Relaxed structures: SbPO5

In SbPO5, one O atom in 20 (site 3 of 3) was replaced by N, F or Cl. All runs used one cell of 28 atoms, in which the atoms and the lattice relaxed.

N substituting for O (site 3 of 3) in SbPO5 (C2/c), 1 in 20, spin-polarized, relaxed in LDA (Quantum ESPRESSO):
28
Lattice="0.031 -6.7321 0.004 -4.0481 0.327 -6.3447 4.0231 0.2906 -6.3305" pbc="T T T"
O -0.743 -5.403 -11.088
O -0.418 -2.732 -10.158
Sb -0.024 -4.6 -9.487
O 0.413 0.278 -8.855
N -1.92 -4.836 -8.815
O 2.233 -1.441 -8.693
P -2.681 -3.755 -7.874
O 0.781 -3.793 -7.924
P 1.368 -0.441 -7.905
O 2.296 -6.132 -7.203
O -1.773 -2.727 -7.167
O -3.467 -4.528 -6.81
O 0.552 -1.195 -6.85
Sb 0.015 -3.055 -6.335
Sb -4.043 0.317 -6.348
O -0.541 -4.91 -5.814
O 3.504 -1.585 -5.821
O 1.782 -3.372 -5.465
O -2.263 0.015 -5.498
P -1.364 -5.672 -4.768
P 2.682 -2.335 -4.766
O -0.748 -2.328 -4.731
O -2.232 -4.685 -3.973
O 1.822 -1.326 -3.98
O -0.408 -6.396 -3.815
Sb 0.011 -1.498 -3.182
O 0.413 -3.352 -2.479
O 0.784 -0.731 -1.6

F substituting for O (site 3 of 3) in SbPO5 (C2/c), 1 in 20, spin-polarized, relaxed in LDA (Quantum ESPRESSO):
28
Lattice="0.1239 -6.7924 -0.0007 -4.0436 0.3807 -6.3009 4.174 0.233 -6.3912" pbc="T T T"
O -0.54 -5.407 -11.134
O -0.24 -2.647 -10.059
Sb 0.352 -4.624 -9.547
O 0.577 0.174 -8.987
F -2.051 -4.796 -8.759
O 2.416 -1.528 -8.806
P 1.52 -0.536 -8.028
O 1.059 -3.878 -7.842
P -2.707 -3.713 -7.82
O 2.535 -6.265 -7.347
O -1.577 -2.848 -7.302
O 0.723 -1.271 -6.937
O -3.416 -4.512 -6.76
Sb 4.125 0.2 -6.384
Sb 0.204 -3.109 -6.33
O -0.422 -4.96 -5.858
O 3.563 -1.64 -5.83
O -2.282 0.069 -5.455
O 1.892 -3.428 -5.317
P -1.216 -5.712 -4.784
O -0.651 -2.314 -4.8
P 2.809 -2.353 -4.689
O -0.237 -6.458 -3.867
O -2.002 -4.686 -3.945
O 1.919 -1.345 -3.916
Sb 0.057 -1.502 -3.2
O 0.414 -3.354 -2.457
O 0.783 -0.736 -1.584

Cl substituting for O (site 3 of 3) in SbPO5 (C2/c), 1 in 20, relaxed in LDA (Quantum ESPRESSO):
28
Lattice="0.0925 -6.7748 -0.0267 -4.0219 0.3371 -6.2747 4.3819 0.2272 -6.5112" pbc="T T T"
O -0.295 -5.323 -11.266
O -0.161 -2.656 -10.025
Sb 0.633 -4.561 -9.699
O 0.837 0.206 -9.156
Cl -1.779 -5.245 -8.935
O 2.596 -1.58 -8.947
P 1.713 -0.566 -8.171
O 1.106 -3.959 -7.906
P -2.639 -3.775 -7.85
O 2.698 -6.302 -7.474
O -1.546 -2.874 -7.316
O 0.841 -1.289 -7.133
O -3.421 -4.532 -6.803
Sb 4.326 0.2 -6.485
Sb 0.294 -3.102 -6.4
O -0.308 -4.972 -5.848
O 3.685 -1.566 -5.79
O 2.003 -3.368 -5.384
O -2.234 0.106 -5.448
O -0.573 -2.248 -4.897
P -1.175 -5.676 -4.806
P 2.884 -2.298 -4.702
O -1.935 -4.592 -4.002
O 1.964 -1.331 -3.91
O -0.282 -6.447 -3.817
Sb 0.054 -1.545 -3.215
O 0.481 -3.422 -2.584
O 0.724 -0.898 -1.511
